Relaxed structures: K2BaBiH

In K2BaBiH, one Ba atom in 6 was replaced by Rb, Cs or La. All runs used one cell of 30 atoms, in which the atoms and the lattice relaxed.

K2BaBiH (P2/m), relaxed in r2SCAN (VASP):
{"group": "P2/m", "cell": {"a": 5.294, "b": 5.299, "c": 5.781, "beta": 90.04}, "sites": [["Ba", "1a", 0, 0, 0], ["Bi", "1e", 0.5, 0.5, 0], ["H", "1c", 0, 0, 0.5], ["K", "1f", 0, 0.5, 0.5], ["K", "1g", 0.5, 0, 0.5]]}

K2BaBiH (P2/m), relaxed in PBEsol (VASP):
{"group": "P2/m", "cell": {"a": 5.232, "b": 5.238, "c": 5.716, "beta": 90.08}, "sites": [["Ba", "1a", 0, 0, 0], ["Bi", "1e", 0.5, 0.5, 0], ["H", "1c", 0, 0, 0.5], ["K", "1f", 0, 0.5, 0.5], ["K", "1g", 0.5, 0, 0.5]]}

Rb substituting for Ba in K2BaBiH (P2/m), 1 in 6, relaxed in r2SCAN (VASP):
{"group": "C2/m", "cell": {"a": 15.734, "b": 10.622, "c": 12.756, "beta": 113.01}, "sites": [["Ba", "2b", 0, 0.5, 0], ["Ba", "4i", 0.1633, 0, 0.6626], ["Ba", "4i", 0.1648, 0.5, 0.6676], ["Bi", "4h", 0, 0.2524, 0.5], ["Bi", "8j", 0.1725, 0.2575, 0.1719], ["H", "4i", 0.0831, 0.5, 0.8353], ["H", "4i", 0.0881, 0, 0.8188], ["H", "4i", 0.2494, 0.5, 0.5068], ["K", "4f", 0.25, 0.25, 0.5], ["K", "4i", 0.0849, 0, 0.3235], ["K", "4i", 0.085, 0.5, 0.3333], ["K", "4i", 0.2454, 0, 0.9998], ["K", "8j", 0.0819, 0.2463, 0.8387], ["Rb", "2a", 0, 0, 0]]}

Rb substituting for Ba in K2BaBiH (P2/m), 1 in 6, relaxed in PBEsol (VASP):
{"group": "C2/m", "cell": {"a": 15.563, "b": 10.495, "c": 12.622, "beta": 113.14}, "sites": [["Ba", "2b", 0, 0.5, 0], ["Ba", "4i", 0.1634, 0, 0.6623], ["Ba", "4i", 0.1649, 0.5, 0.6676], ["Bi", "4h", 0, 0.2525, 0.5], ["Bi", "8j", 0.1727, 0.258, 0.1721], ["H", "4i", 0.0831, 0.5, 0.8353], ["H", "4i", 0.0884, 0, 0.8183], ["H", "4i", 0.2493, 0.5, 0.5071], ["K", "4f", 0.25, 0.25, 0.5], ["K", "4i", 0.0849, 0.5, 0.3334], ["K", "4i", 0.0849, 0, 0.3238], ["K", "4i", 0.2456, 0, 0.9998], ["K", "8j", 0.082, 0.2465, 0.8383], ["Rb", "2a", 0, 0, 0]]}

Cs substituting for Ba in K2BaBiH (P2/m), 1 in 6, relaxed in r2SCAN (VASP):
{"group": "C2/m", "cell": {"a": 15.78, "b": 10.661, "c": 12.789, "beta": 112.96}, "sites": [["Ba", "2b", 0, 0.5, 0], ["Ba", "4i", 0.1623, 0, 0.6603], ["Ba", "4i", 0.1641, 0.5, 0.6667], ["Bi", "4h", 0, 0.2527, 0.5], ["Bi", "8j", 0.1741, 0.2596, 0.1736], ["Cs", "2a", 0, 0, 0], ["H", "4i", 0.083, 0.5, 0.8354], ["H", "4i", 0.0889, 0, 0.8156], ["H", "4i", 0.2493, 0.5, 0.5078], ["K", "4f", 0.25, 0.25, 0.5], ["K", "4i", 0.085, 0, 0.3237], ["K", "4i", 0.0855, 0.5, 0.333], ["K", "4i", 0.246, 0, 0.9981], ["K", "8j", 0.0825, 0.2464, 0.8371]]}

Cs substituting for Ba in K2BaBiH (P2/m), 1 in 6, relaxed in PBEsol (VASP):
{"group": "C2/m", "cell": {"a": 15.601, "b": 10.527, "c": 12.65, "beta": 113.1}, "sites": [["Ba", "2b", 0, 0.5, 0], ["Ba", "4i", 0.1624, 0, 0.6603], ["Ba", "4i", 0.1642, 0.5, 0.6667], ["Bi", "4h", 0, 0.2527, 0.5], ["Bi", "8j", 0.1741, 0.2597, 0.1736], ["Cs", "2a", 0, 0, 0], ["H", "4i", 0.083, 0.5, 0.8354], ["H", "4i", 0.089, 0, 0.8158], ["H", "4i", 0.2491, 0.5, 0.5078], ["K", "4f", 0.25, 0.25, 0.5], ["K", "4i", 0.085, 0, 0.3241], ["K", "4i", 0.0853, 0.5, 0.333], ["K", "4i", 0.2462, 0, 0.9984], ["K", "8j", 0.0825, 0.2467, 0.837]]}

La substituting for Ba in K2BaBiH (P2/m), 1 in 6, relaxed in r2SCAN (VASP):
{"group": "C2/m", "cell": {"a": 15.601, "b": 10.492, "c": 12.7, "beta": 113.48}, "sites": [["Ba", "2b", 0, 0.5, 0], ["Ba", "4i", 0.1682, 0.5, 0.6688], ["Ba", "4i", 0.1705, 0, 0.6671], ["Bi", "4h", 0, 0.2475, 0.5], ["Bi", "8j", 0.1599, 0.2412, 0.1606], ["H", "4i", 0.0733, 0, 0.8542], ["H", "4i", 0.0843, 0.5, 0.8325], ["H", "4i", 0.2491, 0, 0.5045], ["K", "4f", 0.25, 0.25, 0.5], ["K", "4i", 0.0806, 0.5, 0.3353], ["K", "4i", 0.082, 0, 0.3341], ["K", "4i", 0.2499, 0, 0.0009], ["K", "8j", 0.0831, 0.2495, 0.8343], ["La", "2a", 0, 0, 0]]}

La substituting for Ba in K2BaBiH (P2/m), 1 in 6, relaxed in PBEsol (VASP):
{"group": "C2/m", "cell": {"a": 15.422, "b": 10.369, "c": 12.555, "beta": 113.51}, "sites": [["Ba", "2b", 0, 0.5, 0], ["Ba", "4i", 0.1684, 0.5, 0.669], ["Ba", "4i", 0.1706, 0, 0.6672], ["Bi", "4h", 0, 0.2476, 0.5], ["Bi", "8j", 0.1594, 0.2407, 0.1603], ["H", "4i", 0.0735, 0, 0.8536], ["H", "4i", 0.0844, 0.5, 0.8326], ["H", "4i", 0.2489, 0, 0.5046], ["K", "4f", 0.25, 0.25, 0.5], ["K", "4i", 0.0807, 0.5, 0.3354], ["K", "4i", 0.0818, 0, 0.3343], ["K", "4i", 0.2499, 0, 0.0004], ["K", "8j", 0.0832, 0.2495, 0.8341], ["La", "2a", 0, 0, 0]]}
